Relaxed structures: Zn3S2Se

In Zn3S2Se, every Zn atom was replaced by Mg or Cd. Each began in the structure of Zn3S2Se, and the atoms and the lattice relaxed within its symmetry.

Zn3S2Se (P3m1), relaxed in PBE+D3(BJ) (GPAW):
{"group": "P3m1", "cell": {"a": 3.866, "c": 9.481}, "sites": [["S", "1a", 0, 0, 0.7446], ["S", "1c", "2/3", "1/3", 0.4206], ["Se", "1b", "1/3", "2/3", 0.0852], ["Zn", "1a", 0, 0, 0.9895], ["Zn", "1b", "1/3", "2/3", 0.3432], ["Zn", "1c", "2/3", "1/3", 0.6668]]}

Zn3S2Se (P3m1), relaxed in PBE (CP2K):
{"group": "P3m1", "cell": {"a": 3.925, "c": 9.623}, "sites": [["S", "1a", 0, 0, 0.7447], ["S", "1c", "2/3", "1/3", 0.4209], ["Se", "1b", "1/3", "2/3", 0.0849], ["Zn", "1a", 0, 0, 0.9896], ["Zn", "1b", "1/3", "2/3", 0.3433], ["Zn", "1c", "2/3", "1/3", 0.6667]]}

Mg3S2Se (P3m1), relaxed in PBEsol (VASP):
{"group": "P3m1", "cell": {"a": 4.059, "c": 9.959}, "sites": [["Mg", "1a", 0, 0, 0.9897], ["Mg", "1b", "1/3", "2/3", 0.3433], ["Mg", "1c", "2/3", "1/3", 0.6665], ["S", "1a", 0, 0, 0.7441], ["S", "1c", "2/3", "1/3", 0.4209], ["Se", "1b", "1/3", "2/3", 0.0856]]}

Cd3S2Se (P3m1), relaxed in PBE+D3(BJ) (GPAW):
{"group": "P3m1", "cell": {"a": 4.191, "c": 10.283}, "sites": [["Cd", "1a", 0, 0, 0.99], ["Cd", "1b", "1/3", "2/3", 0.3426], ["Cd", "1c", "2/3", "1/3", 0.6669], ["S", "1a", 0, 0, 0.7444], ["S", "1c", "2/3", "1/3", 0.4202], ["Se", "1b", "1/3", "2/3", 0.0859]]}
